Computed properties of Nb4CN3 (Pmm2)

Nb4CN3 was derived from W4CN3 (Pmm2; itself made from WN by substitution) by replacing W by Nb.

The geometry is from PBE (VASP, 520 eV cutoff) under symmetry constraints. Values from the machine-learned potential SevenNet-l3i5 follow a separate relaxation.

Computing times, on virtual CPUs of a shared server
Method | k-points | One run
PBE (VASP) | 12×6×7 | 4.3 min on 1 CPU
r2SCAN+rVV10 (VASP) | 12×6×7 | 2.3 min on 6 CPUs
SevenNet-l3i5 | n/a | under 1 s on 1 CPU
One run is the wall time to compute the 8-atom cell from scratch, at fixed geometry with those k-points, plus any analysis of its bands, orbitals and charges, which differs between methods.

The density of states is a broadened average over interpolated bands, and can be 20% or more from the value at the Fermi level itself. The formation energy's elemental references include diamond-cubic C.

Property | Method and value
Formation energy (eV/atom) | PBE gives −0.965, SevenNet-l3i5 gives −0.847
Volume per atom (Å³) | PBE gives 11.06, SevenNet-l3i5 gives 11.26
Bulk modulus (GPa) | SevenNet-l3i5 gives 321
Density of states at E_F (states/eV per atom) | PBE gives 0.39

It has no band gap in PBE, and the states at the Fermi level are mainly Nb d.

At 0 K, SevenNet-l3i5 finds no imaginary vibration in a supercell of 32 atoms.

The crystal is orthorhombic (Pmm2). Its primitive cell in extended XYZ format, in Å:
8
Lattice="2.9863 0 0 0 5.739 0 0 0 5.1625" pbc="T T T"
C 1.493 0 4.305
N 0 0 1.72
N 0 2.87 1.74
N 1.493 2.87 4.283
Nb 0 4.312 5.159
Nb 0 1.427 5.159
Nb 1.493 4.308 2.584
Nb 1.493 1.431 2.584